Hexagonal Li2Be2AsSb from first principles

Li2Be2AsSb was modelled from Na2Be2AsSb (P-6m2; itself made from NaBeSb by substitution) by replacing Na by Li.

We optimised the atoms and lattice with plane-wave PBEsol in VASP, keeping the symmetry. For comparison we relaxed it with the machine-learned potential PET-MAD-S 1.6 and SCAN (VASP).

Computing times, on virtual CPUs of a shared server
Method | k-points | One run
PBEsol (VASP) | 7×7×3 | 38 s on 1 CPU
SCAN (VASP) | 7×7×3 | 6.3 min on 1 CPU
PET-MAD-S 1.6 | n/a | under 1 s on 1 CPU
One run is the wall time to compute the 6-atom cell from scratch, at fixed geometry with those k-points, plus any analysis of its bands, orbitals and charges, which differs between methods.

A machine-learned potential finds that this structure, once disturbed, distorts and gains at least 66 meV per atom.

data_Li2Be2AsSb
_symmetry_space_group_name_H-M 'P-6m2'
_symmetry_Int_Tables_number 187
_cell_length_a 3.944
_cell_length_b 3.944
_cell_length_c 7.578
_cell_angle_alpha 90
_cell_angle_beta 90
_cell_angle_gamma 120
loop_
_atom_site_label
_atom_site_fract_x
_atom_site_fract_y
_atom_site_fract_z
Be1 0.3333 0.6667 0.5
Be2 0.6667 0.3333 0
Li1 0 0 0.2381
As1 0.3333 0.6667 0
Sb1 0.6667 0.3333 0.5

Property | PBEsol | PET-MAD-S 1.6 | SCAN
Band gap (eV) | 0.80 | n/a | 1.05
Formation energy (eV/atom) | −0.263 | −0.363 | −0.347
Volume per atom (Å³) | 17.02 | 17.73 | 17.55
Bulk modulus (GPa) | 45 | 47 | n/a
Harmonic-mean electron mass (m_e) | n/a | n/a | 0.246
Harmonic-mean hole mass (m_e) | 0.31 | n/a | n/a

In PBEsol the gap is indirect; the valence edge is mainly Sb p and Be p; the conduction edge is mainly Be p.

At 0 K, PBEsol finds it unstable, with imaginary vibration at the zone centre (down to 122i cm⁻¹).